CuCoNiF6 (P42nm)

The starting structure is that of LiCoNiF6 (P42nm), with Li replaced by Cu.

VASP relaxed the atoms and the lattice in PBE+U, with PBE PAW potentials (F, Co, Ni_pv, Cu), a 520 eV cutoff, Gaussian smearing of 0.05 eV, U = 3.32 eV on Co d, U = 6.2 eV on Ni d and 5×5×3 k-points along the computed cell's own vectors. r2SCAN was run once at that geometry, with no U, from the same starting spins. The spins are collinear and spin–orbit coupling is left out, so no moment has an orbital part. An atom's moment is the part within a sphere round it, so the atoms' moments needn't add up to the cell's. In a test, such moments on V to Ni lay typically 0.2 to 0.4 μB from measured ordered moments. In a test, a search of spin orders like the one below ended with antiparallel spins for three in four known antiferromagnets, and with parallel ones for seven in eight ferromagnets.

Computing times, on virtual CPUs of a shared server
Method | k-points | Work | Runs | Total CPU time
PBE+U (VASP) | 5×5×3 | 1 cell of 18 atoms, relaxed | 23 | 15 h
r2SCAN (VASP) | 5×5×3 | 1 cell of 18 atoms, fixed geometry | 1 | 2.8 h
A total includes any relaxation, mostly from another method's geometry, and further runs for band edges, spin states, other properties or references, whose cells and meshes can differ.

In a metal, r2SCAN tends to overstate moments. The PBE+U formation energy is against the pure elements, each relaxed by the same method but with no U on Co or Ni. It includes the fitted corrections of Wang et al. (2021) that the Materials Project uses: −0.462 eV for each F, −1.638 eV for each Co and −2.541 eV for each Ni. In a test on known compounds, such values lay typically 0.05 eV per atom from measured enthalpies, and over 0.18 in one case of ten. It doesn't show whether the crystal is stable against other compounds.

The crystal is tetragonal (P42nm). Its 18-atom cell in extended XYZ format, in Å:
18
Lattice="4.6791 0 0 0 4.6791 0 0 0 9.6289" pbc="T T T"
F 0.942 3.737 1.619
F 3.737 0.942 1.619
F 1.397 1.397 6.434
F 3.282 3.282 6.434
F 3.748 0.931 8.051
F 0.931 3.748 8.051
F 3.271 3.271 3.237
F 1.408 1.408 3.237
F 0.927 3.752 4.771
F 3.752 0.927 4.771
F 1.413 1.413 9.586
F 3.266 3.266 9.586
Co 2.34 2.34 4.806
Co 0 0 9.62
Ni 2.34 2.34 8.029
Ni 0 0 3.215
Cu 2.34 2.34 1.611
Cu 0 0 6.426

Spin moments in μB, in the same order of atoms:
PBE+U: 0.02 0.02 −0.02 −0.02 −0.03 −0.03 0.03 0.03 −0.01 −0.01 0.01 0.01 2.78 −2.78 1.83 −1.83 0.71 −0.71
r2SCAN: 0.00 0.00 0.00 0.00 −0.02 −0.02 0.02 0.02 −0.01 −0.01 0.01 0.01 2.76 −2.76 1.74 −1.74 0.74 −0.74

Property | Method and value
Net spin moment of the 18-atom cell | PBE+U gives 0.00 μB, r2SCAN gives 0.00 μB
Formation energy | PBE+U gives −2.158 eV/atom
Volume | PBE+U gives 11.71 Å³ per atom

In PBE+U the state given has antiparallel spins that cancel, and no gap or one of under 0.1 eV. Its spins started with sizes of 4 μB on Co, 3 μB on Ni and 1 μB on Cu. The crystal was first relaxed from a start with parallel spins, and two other patterns of signs were then tried at that geometry. The lower lay 52 meV per atom of Co, Cu or Ni below the first state, so it was relaxed in its turn and is the one given. The first had parallel spins, with a net moment of 12.00 μB for this cell. An order that wasn't tried may lie lower. The same was done from low starting moments on Co and Ni, which ended 137 meV per atom higher, with up to 1.8 μB on Co or Ni. The relaxation kept the symmetry of the atoms and their starting spins. Any distortions of under 0.02 Å were then averaged out.